Trigonal Li2TaSbO6 from first principles

This crystal was modelled from Li2TaNbO6 (R3; itself made from LiNbO3 by substitution) by replacing Nb by Sb.

Method
We optimised the atoms and lattice with plane-wave PBE in our DFT code, keeping the symmetry. We then ran the hybrid HSE06+D3(BJ) (our DFT code) on the result. For comparison we relaxed it with the machine-learned potential MACE-MPA-0.

Computing times, on virtual CPUs of a shared Intel Xeon (Granite Rapids) server
Method | k-points | One run
PBE (our DFT code) | 6×6×6 | 98 s on 1 CPU
TPSS (VASP) | 6×6×6 | not given
HSE06+D3(BJ) (our DFT code) | 4×4×4 | 4.1 min on 1 CPU
MACE-MPA-0 | n/a | under 1 s on 1 CPU
One run is the wall time to compute the 10-atom cell from scratch, at fixed geometry with those k-points, plus any analysis of its bands, orbitals and charges, which differs between methods.

Structure
The crystal is trigonal (R3). Its primitive cell in JSON:
{"lattice_angstrom": [[2.5941, 1.4977, 4.6037], [-2.5941, 1.4977, 4.6037], [0.0, -2.9954, 4.6037]], "species": ["Li", "Li", "O", "O", "O", "O", "O", "O", "Sb", "Ta"], "fractional": [[0.7228, 0.7228, 0.7228], [0.2291, 0.2291, 0.2291], [0.2759, 0.6326, 0.8864], [0.6326, 0.8864, 0.2759], [0.8864, 0.2759, 0.6326], [0.3862, 0.1354, 0.7736], [0.7736, 0.3862, 0.1354], [0.1354, 0.7736, 0.3862], [0.0076, 0.0076, 0.0076], [0.5068, 0.5068, 0.5068]]}

Properties
Band gap (eV): PBE gives 3.01, HSE06+D3(BJ) gives 4.57
Formation energy (eV/atom): PBE gives −2.160
Volume per atom (Å³): PBE gives 10.73, MACE-MPA-0 gives 10.84
Bulk modulus (GPa): PBE gives 136, MACE-MPA-0 gives 123

In PBE the gap is indirect; the valence edge is mainly O p; the conduction edge is mainly Ta d, Sb s and O p.

Stability
At 0 K, PBE finds no imaginary vibration at the zone centre.